Relaxed structures: Zr3AuC

Films of Zr3AuC with (110) faces were cut to different thicknesses. Each has the bulk's composition, and bare surfaces. Indices refer to the conventional cell of the ordered crystal (Cmcm). The in-plane lattice was held at the bulk's, and all atoms relaxed.

The (110) surface of Zr3AuC (Cmcm), 6.5 Å film, relaxed in r2SCAN:
20
Lattice="9.096 0 0 0 6.1141 0 0 0 18.6371" pbc="T T F"
Zr 4.889 5.278 6.623
Zr 8.755 5.278 6.623
Au 2.274 3.98 6.797
Zr 6.822 1.444 7.636
C 0.006 0.866 7.761
C 4.542 0.866 7.761
Zr 2.274 0.354 8.078
Au 6.822 4.198 8.153
Zr 0.488 2.863 8.799
Zr 4.06 2.863 8.799
Zr 5.036 6.085 9.838
Zr 8.608 6.085 9.838
Au 2.274 4.75 10.484
Zr 6.822 2.479 10.559
C 4.554 1.968 10.876
C 9.09 1.968 10.876
Zr 2.274 1.39 11.001
Au 6.822 4.968 11.84
Zr 0.341 3.67 12.014
Zr 4.207 3.67 12.014

The (110) surface of Zr3AuC (Cmcm), 6.5 Å film, relaxed in PBEsol:
20
Lattice="9.029 0 0 0 6.044 0 0 0 18.6371" pbc="T T F"
Zr 4.828 5.19 6.664
Zr 8.715 5.19 6.664
Au 2.257 3.88 6.848
Zr 6.772 1.407 7.663
C 0.005 0.877 7.76
C 4.509 0.877 7.76
Zr 2.257 0.379 8.066
Au 6.772 4.157 8.192
Zr 0.459 2.847 8.818
Zr 4.056 2.847 8.818
Zr 4.973 5.998 9.819
Zr 8.57 5.998 9.819
Au 2.257 4.688 10.445
Zr 6.772 2.423 10.571
C 4.52 1.925 10.877
C 9.024 1.925 10.877
Zr 2.257 1.395 10.974
Au 6.772 4.966 11.789
Zr 0.314 3.655 11.973
Zr 4.201 3.655 11.973

The (110) surface of Zr3AuC (Cmcm), 9.7 Å film, relaxed in r2SCAN:
30
Lattice="9.096 0 0 0 6.1141 0 0 0 21.8652" pbc="T T F"
Zr 4.88 5.216 6.626
Zr 8.764 5.216 6.626
Au 2.274 3.969 6.893
Zr 6.822 1.423 7.592
C 4.565 0.852 7.71
C 9.08 0.852 7.71
Zr 2.274 0.488 7.902
Au 6.822 4.164 8.186
Zr 0.438 2.8 8.885
Zr 4.11 2.8 8.885
Zr 5.046 6.062 9.793
Zr 8.598 6.062 9.793
Au 2.274 4.719 10.049
Zr 6.822 2.491 10.725
C 0 1.889 10.933
C 4.548 1.889 10.933
Zr 2.274 1.288 11.14
Au 6.822 5.174 11.816
Zr 0.498 3.83 12.073
Zr 4.05 3.83 12.073
Zr 4.986 0.978 12.98
Zr 8.658 0.978 12.98
Au 2.274 5.728 13.679
Zr 6.822 3.29 13.963
C 0.017 2.927 14.155
C 4.532 2.927 14.155
Zr 2.274 2.356 14.273
Au 6.822 5.923 14.972
Zr 0.332 4.676 15.239
Zr 4.216 4.676 15.239

The (110) surface of Zr3AuC (Cmcm), 9.7 Å film, relaxed in PBEsol:
30
Lattice="9.029 0 0 0 6.044 0 0 0 21.8652" pbc="T T F"
Zr 4.817 5.134 6.682
Zr 8.727 5.134 6.682
Au 2.257 3.884 6.966
Zr 6.772 1.391 7.632
C 4.534 0.855 7.74
C 9.009 0.855 7.74
Zr 2.257 0.503 7.921
Au 6.772 4.125 8.228
Zr 0.413 2.778 8.903
Zr 4.102 2.778 8.903
Zr 4.999 5.982 9.803
Zr 8.545 5.982 9.803
Au 2.257 4.671 10.052
Zr 6.772 2.437 10.736
C 0 1.868 10.933
C 4.514 1.868 10.933
Zr 2.257 1.298 11.129
Au 6.772 5.108 11.813
Zr 0.484 3.797 12.062
Zr 4.03 3.797 12.062
Zr 4.927 0.957 12.962
Zr 8.616 0.957 12.962
Au 2.257 5.654 13.637
Zr 6.772 3.232 13.945
C 0.02 2.88 14.125
C 4.495 2.88 14.125
Zr 2.257 2.344 14.233
Au 6.772 5.895 14.899
Zr 0.302 4.646 15.183
Zr 4.212 4.646 15.183

The (110) surface of Zr3AuC (Cmcm), 12.9 Å film, relaxed in r2SCAN:
40
Lattice="9.096 0 0 0 6.1141 0 0 0 25.0934" pbc="T T F"
Zr 4.887 5.217 6.607
Zr 8.757 5.217 6.607
Au 2.274 3.978 6.866
Zr 6.822 1.421 7.584
C 4.559 0.851 7.69
C 9.085 0.851 7.69
Zr 2.274 0.464 7.918
Au 6.822 4.148 8.163
Zr 0.44 2.816 8.863
Zr 4.108 2.816 8.863
Zr 5.044 6.044 9.767
Zr 8.6 6.044 9.767
Au 2.274 4.706 10.109
Zr 6.822 2.476 10.684
C 4.555 1.878 10.916
C 9.089 1.878 10.916
Zr 2.274 1.323 11.046
Au 6.822 5.18 11.803
Zr 0.471 3.764 12.119
Zr 4.077 3.764 12.119
Zr 5.019 0.959 12.974
Zr 8.625 0.959 12.974
Au 2.274 5.657 13.29
Zr 6.822 3.4 14.048
C 0.007 2.845 14.177
C 4.541 2.845 14.177
Zr 2.274 2.248 14.409
Au 6.822 0.017 14.985
Zr 0.496 4.794 15.327
Zr 4.052 4.794 15.327
Zr 4.988 1.907 16.23
Zr 8.656 1.907 16.23
Au 2.274 0.575 16.93
Zr 6.822 4.26 17.175
C 0.011 3.872 17.403
C 4.537 3.872 17.403
Zr 2.274 3.303 17.509
Au 6.822 0.746 18.227
Zr 0.339 5.62 18.487
Zr 4.209 5.62 18.487

The (110) surface of Zr3AuC (Cmcm), 12.9 Å film, relaxed in PBEsol:
40
Lattice="9.029 0 0 0 6.044 0 0 0 25.0934" pbc="T T F"
Zr 4.819 5.135 6.677
Zr 8.725 5.135 6.677
Au 2.257 3.881 6.962
Zr 6.772 1.383 7.636
C 4.528 0.854 7.739
C 9.015 0.854 7.739
Zr 2.257 0.485 7.944
Au 6.772 4.106 8.214
Zr 0.412 2.79 8.9
Zr 4.102 2.79 8.9
Zr 4.993 5.962 9.794
Zr 8.55 5.962 9.794
Au 2.257 4.661 10.136
Zr 6.772 2.432 10.718
C 4.521 1.851 10.929
C 9.022 1.851 10.929
Zr 2.257 1.332 11.064
Au 6.772 5.122 11.82
Zr 0.451 3.73 12.122
Zr 4.064 3.73 12.122
Zr 4.965 0.939 12.971
Zr 8.578 0.939 12.971
Au 2.257 5.591 13.274
Zr 6.772 3.337 14.03
C 0.007 2.818 14.164
C 4.508 2.818 14.164
Zr 2.257 2.237 14.375
Au 6.772 0.008 14.958
Zr 0.479 4.751 15.3
Zr 4.036 4.751 15.3
Zr 4.927 1.879 16.193
Zr 8.617 1.879 16.193
Au 2.257 0.563 16.879
Zr 6.772 4.184 17.15
C 0.014 3.815 17.354
C 4.501 3.815 17.354
Zr 2.257 3.286 17.457
Au 6.772 0.788 18.132
Zr 0.304 5.578 18.416
Zr 4.21 5.578 18.416
